Relaxed structures: In3AlO6

One point defect at a time was put into In3AlO6: In vacancy (site 1 of 3); In vacancy (site 2 of 3); In vacancy (site 3 of 3). The perfect cell has 40 atoms. Its lattice was held, and the atoms relaxed.

A neutral In vacancy (site 1 of 3) in In3AlO6 (R3), 40-atom cell, spin-polarized, relaxed in PBEsol (VASP):
{"group": "R3", "cell": {"a": 10.674, "c": 14.068}, "sites": [["Al", "3a", 0, 0, 0.6535], ["Al", "9b", 0.1681, 0.338, 0.9857], ["In", "3a", 0, 0, 0.1443], ["In", "3a", 0, 0, 0.3646], ["In", "9b", 0.1674, 0.8296, 0.6914], ["In", "9b", 0.1677, 0.3356, 0.1988], ["In", "9b", 0.1735, 0.3506, 0.4774], ["O", "9b", 0.003, 0.7965, 0.9204], ["O", "9b", 0.0038, 0.3133, 0.9167], ["O", "9b", 0.021, 0.8561, 0.5811], ["O", "9b", 0.0306, 0.6883, 0.0791], ["O", "9b", 0.0317, 0.1906, 0.0768], ["O", "9b", 0.1445, 0.0029, 0.7325], ["O", "9b", 0.1551, 0.4698, 0.0776], ["O", "9b", 0.1631, 0.1458, 0.2535]]}

A neutral In vacancy (site 2 of 3) in In3AlO6 (R3), 40-atom cell, spin-polarized, relaxed in PBEsol (VASP):
{"group": "R3", "cell": {"a": 10.674, "c": 14.068}, "sites": [["Al", "3a", 0, 0, 0.6497], ["Al", "9b", 0.0004, 0.5045, 0.6491], ["In", "3a", 0, 0, 0.1679], ["In", "3a", 0, 0, 0.8635], ["In", "9b", 0.0015, 0.5019, 0.1411], ["In", "9b", 0.1651, 0.3353, 0.6922], ["In", "9b", 0.1679, 0.8313, 0.201], ["O", "9b", 0.001, 0.3112, 0.9171], ["O", "9b", 0.0233, 0.8569, 0.5829], ["O", "9b", 0.0264, 0.6881, 0.0748], ["O", "9b", 0.0309, 0.1855, 0.0786], ["O", "9b", 0.1433, 0.4449, 0.0758], ["O", "9b", 0.1437, 0.0069, 0.7415], ["O", "9b", 0.149, 0.6685, 0.5846], ["O", "9b", 0.176, 0.6888, 0.9147]]}

A neutral In vacancy (site 3 of 3) in In3AlO6 (R3), 40-atom cell, spin-polarized, relaxed in PBEsol (VASP):
{"group": "R3", "cell": {"a": 10.674, "c": 14.068}, "sites": [["Al", "3a", 0, 0, 0.6501], ["Al", "9b", 0.0028, 0.5012, 0.6505], ["In", "3a", 0, 0, 0.3353], ["In", "3a", 0, 0, 0.8647], ["In", "9b", 0.0009, 0.5015, 0.3605], ["In", "9b", 0.0039, 0.5011, 0.1437], ["In", "9b", 0.0096, 0.5065, 0.8653], ["O", "9b", 0.0171, 0.8509, 0.5854], ["O", "9b", 0.0201, 0.3522, 0.5822], ["O", "9b", 0.0277, 0.6896, 0.08], ["O", "9b", 0.0331, 0.2075, 0.076], ["O", "9b", 0.1443, 0.0082, 0.7437], ["O", "9b", 0.1495, 0.6674, 0.5877], ["O", "9b", 0.1624, 0.4732, 0.0727], ["O", "9b", 0.1795, 0.6926, 0.9214]]}
